Relaxed structures: GaSb

In GaSb, one Ga atom in 16 was replaced by Zn or Hg. All runs used one cell of 32 atoms, in which the atoms and the lattice relaxed.

Zn substituting for Ga in GaSb (F-43m), 1 in 16, relaxed in r2SCAN (VASP):
{"group": "I-43m", "cell": {"a": 12.244}, "sites": [["Ga", "6b", 0, 0, 0.5], ["Ga", "24g", 0.0019, 0.2494, 0.7506], ["Sb", "8c", 0.1234, 0.1234, 0.8766], ["Sb", "24g", 0.1247, 0.1247, 0.3743], ["Zn", "2a", 0, 0, 0]]}

Zn substituting for Ga in GaSb (F-43m), 1 in 16, relaxed in PBEsol (VASP):
{"group": "I-43m", "cell": {"a": 12.192}, "sites": [["Ga", "6b", 0, 0, 0.5], ["Ga", "24g", 0.0021, 0.2494, 0.7506], ["Sb", "8c", 0.123, 0.123, 0.877], ["Sb", "24g", 0.1247, 0.1247, 0.3742], ["Zn", "2a", 0, 0, 0]]}

Hg substituting for Ga in GaSb (F-43m), 1 in 16, relaxed in r2SCAN (VASP):
{"group": "I-43m", "cell": {"a": 12.295}, "sites": [["Ga", "6b", 0, 0, 0.5], ["Ga", "24g", 0.0017, 0.2512, 0.7488], ["Hg", "2a", 0, 0, 0], ["Sb", "8c", 0.1293, 0.1293, 0.8707], ["Sb", "24g", 0.1237, 0.1237, 0.3741]]}

Hg substituting for Ga in GaSb (F-43m), 1 in 16, relaxed in PBEsol (VASP):
{"group": "I-43m", "cell": {"a": 12.244}, "sites": [["Ga", "6b", 0, 0, 0.5], ["Ga", "24g", 0.0017, 0.2512, 0.7488], ["Hg", "2a", 0, 0, 0], ["Sb", "8c", 0.129, 0.129, 0.871], ["Sb", "24g", 0.1237, 0.1237, 0.3741]]}
